Relaxed structures: Ga3P2Sb

Films of Ga3P2Sb with (11-20) faces were cut to different thicknesses. Each has the bulk's composition, and bare surfaces. Indices refer to the conventional cell of the ordered crystal (P3m1). On the cubic axes of the simpler crystal in which P and Sb aren't told apart, (11-20) is of the type {110}. The in-plane lattice was held at the bulk's, and all atoms relaxed.

The (11-20) surface of Ga3P2Sb (P3m1), 4.0 Å film, relaxed in PBEsol (VASP):
12
Lattice="9.8454 0 0 0 6.9292 0 0 0 15.0004" pbc="T T F"
Sb 8.905 1.338 5.974
P 2.376 3.695 6.421
P 5.559 5.904 6.44
Ga 6.591 0.932 7.182
Ga 0.226 3.33 7.241
Ga 3.419 5.589 7.287
Ga 3.419 2.124 7.714
Ga 6.591 4.396 7.818
Ga 0.226 6.795 7.759
P 2.376 0.231 8.579
P 5.559 2.44 8.56
Sb 8.905 4.803 9.027

The (11-20) surface of Ga3P2Sb (P3m1), 6.0 Å film, relaxed in PBEsol (VASP):
18
Lattice="9.8454 0 0 0 6.9292 0 0 0 17.0009" pbc="T T F"
Sb 9.041 1.05 6.023
P 2.586 3.475 6.401
P 5.623 5.799 6.396
Ga 0.293 3.3 6.76
Ga 6.542 0.966 6.909
Ga 3.382 5.599 6.965
P 2.385 0.186 8.5
Ga 9.841 0.333 8.5
Ga 3.194 2.47 8.5
P 5.595 2.459 8.5
Ga 6.229 4.806 8.5
Sb 8.895 4.804 8.5
Ga 3.382 5.599 10.036
Ga 6.542 0.966 10.092
Ga 0.293 3.3 10.241
P 2.586 3.475 10.599
P 5.623 5.799 10.605
Sb 9.041 1.05 10.977

The (11-20) surface of Ga3P2Sb (P3m1), 8.0 Å film, relaxed in PBEsol (VASP):
24
Lattice="9.8454 0 0 0 6.9292 0 0 0 19.0013" pbc="T T F"
Sb 8.989 1.088 5.884
P 2.587 3.477 6.423
P 5.661 5.777 6.459
Ga 0.304 3.225 6.819
Ga 6.581 0.934 7.028
Ga 3.445 5.551 7.1
Ga 0.08 0.206 8.222
Ga 3.199 2.407 8.444
Ga 6.324 4.704 8.461
P 2.43 0.13 8.554
P 5.584 2.413 8.562
Sb 8.965 4.733 8.559
Sb 8.965 1.269 10.442
P 2.43 3.595 10.447
P 5.584 5.878 10.439
Ga 6.324 1.239 10.54
Ga 3.199 5.872 10.557
Ga 0.08 3.671 10.779
Ga 3.445 2.087 11.902
Ga 6.581 4.398 11.973
Ga 0.304 6.69 12.182
P 5.661 2.312 12.542
P 2.587 0.012 12.578
Sb 8.989 4.552 13.118
